Relaxed structures: WNbS4

One point defect at a time was put into WNbS4: Nb vacancy; W vacancy. The perfect cell has 24 atoms. Its lattice was held, and the atoms relaxed.

A neutral Nb vacancy in WNbS4 (P-6m2), 24-atom cell, relaxed in r2SCAN+D3(BJ) (VASP):
{"group": "P-6m2", "cell": {"a": 6.493, "c": 12.238}, "sites": [["Nb", "3j", 0.5061, 0.0121, 0], ["S", "2g", 0, 0, 0.3748], ["S", "2h", "1/3", "2/3", 0.126], ["S", "6n", 0.0003, 0.5002, 0.3748], ["S", "6n", 0.3421, 0.1711, 0.1296], ["W", "1d", "1/3", "2/3", 0.5], ["W", "3k", 0.3334, 0.1667, 0.5]]}

A neutral Nb vacancy in WNbS4 (P-6m2), 24-atom cell, relaxed in rev-vdW-DF2 (VASP):
{"group": "P-6m2", "cell": {"a": 6.487, "c": 12.231}, "sites": [["Nb", "3j", 0.5055, 0.011, 0], ["S", "2g", 0, 0, 0.3734], ["S", "2h", "1/3", "2/3", 0.1274], ["S", "6n", 0.0004, 0.5002, 0.3734], ["S", "6n", 0.3412, 0.1706, 0.1308], ["W", "1d", "1/3", "2/3", 0.5], ["W", "3k", 0.3334, 0.1667, 0.5]]}

A neutral W vacancy in WNbS4 (P-6m2), 24-atom cell, relaxed in r2SCAN+D3(BJ) (VASP):
{"group": "P-6m2", "cell": {"a": 6.493, "c": 12.238}, "sites": [["Nb", "1c", "1/3", "2/3", 0], ["Nb", "3j", 0.3249, 0.1625, 0], ["S", "2h", "1/3", "2/3", 0.3791], ["S", "2i", "2/3", "1/3", 0.1262], ["S", "6n", 0.1676, 0.3353, 0.1298], ["S", "6n", 0.3224, 0.1612, 0.3737], ["W", "3k", 0.1571, 0.3142, 0.5]]}

A neutral W vacancy in WNbS4 (P-6m2), 24-atom cell, relaxed in rev-vdW-DF2 (VASP):
{"group": "P-6m2", "cell": {"a": 6.487, "c": 12.231}, "sites": [["Nb", "1c", "1/3", "2/3", 0], ["Nb", "3j", 0.3315, 0.1657, 0], ["S", "2h", "1/3", "2/3", 0.377], ["S", "2i", "2/3", "1/3", 0.1298], ["S", "6n", 0.1669, 0.3339, 0.1307], ["S", "6n", 0.324, 0.162, 0.3729], ["W", "3k", 0.159, 0.3181, 0.5]]}
